Relaxed structures: ZnGa2O4

In ZnGa2O4, one Ga atom in 8 was replaced by Al, Cd or In. All runs used one cell of 28 atoms, in which the atoms and the lattice relaxed.

Al substituting for Ga in ZnGa2O4 (Fd-3m), 1 in 8, relaxed in PBE (Quantum ESPRESSO):
{"group": "P2/m", "cell": {"a": 5.944, "b": 5.96, "c": 8.417, "beta": 90.22}, "sites": [["Al", "1c", 0, 0, 0.5], ["Ga", "1b", 0, 0.5, 0], ["Ga", "1e", 0.5, 0.5, 0], ["Ga", "1g", 0.5, 0, 0.5], ["Ga", "4o", 0.2473, 0.2496, 0.7483], ["O", "2m", 0.0186, 0, 0.7305], ["O", "2m", 0.475, 0, 0.7378], ["O", "2n", 0.0218, 0.5, 0.7614], ["O", "2n", 0.4757, 0.5, 0.7594], ["O", "4o", 0.2416, 0.2215, 0.5094], ["O", "4o", 0.2496, 0.272, 0.988], ["Zn", "2m", 0.2489, 0, 0.1269], ["Zn", "2n", 0.2503, 0.5, 0.3775]]}

Cd substituting for Ga in ZnGa2O4 (Fd-3m), 1 in 8, spin-polarized, relaxed in PBE (Quantum ESPRESSO):
{"group": "P2/m", "cell": {"a": 6.053, "b": 6.01, "c": 8.537, "beta": 90.75}, "sites": [["Cd", "1a", 0, 0, 0], ["Ga", "1d", 0.5, 0, 0], ["Ga", "1f", 0, 0.5, 0.5], ["Ga", "1h", 0.5, 0.5, 0.5], ["Ga", "4o", 0.2575, 0.2508, 0.7455], ["O", "2m", 0.0387, 0, 0.7391], ["O", "2m", 0.4841, 0, 0.7602], ["O", "2n", 0.0257, 0.5, 0.738], ["O", "2n", 0.4807, 0.5, 0.7332], ["O", "4o", 0.2512, 0.2761, 0.51], ["O", "4o", 0.2731, 0.2416, 0.9815], ["Zn", "2m", 0.2486, 0, 0.3785], ["Zn", "2n", 0.25, 0.5, 0.1283]]}

In substituting for Ga in ZnGa2O4 (Fd-3m), 1 in 8, relaxed in PBE (Quantum ESPRESSO):
{"group": "P2/m", "cell": {"a": 6.055, "b": 6.009, "c": 8.516, "beta": 90.62}, "sites": [["Ga", "1d", 0.5, 0, 0], ["Ga", "1f", 0, 0.5, 0.5], ["Ga", "1h", 0.5, 0.5, 0.5], ["Ga", "4o", 0.2564, 0.251, 0.7459], ["In", "1a", 0, 0, 0], ["O", "2m", 0.0336, 0, 0.7462], ["O", "2m", 0.4817, 0, 0.7604], ["O", "2n", 0.0255, 0.5, 0.7381], ["O", "2n", 0.4795, 0.5, 0.7344], ["O", "4o", 0.2511, 0.2757, 0.5104], ["O", "4o", 0.2653, 0.2367, 0.9836], ["Zn", "2m", 0.2491, 0, 0.3787], ["Zn", "2n", 0.2511, 0.5, 0.1277]]}
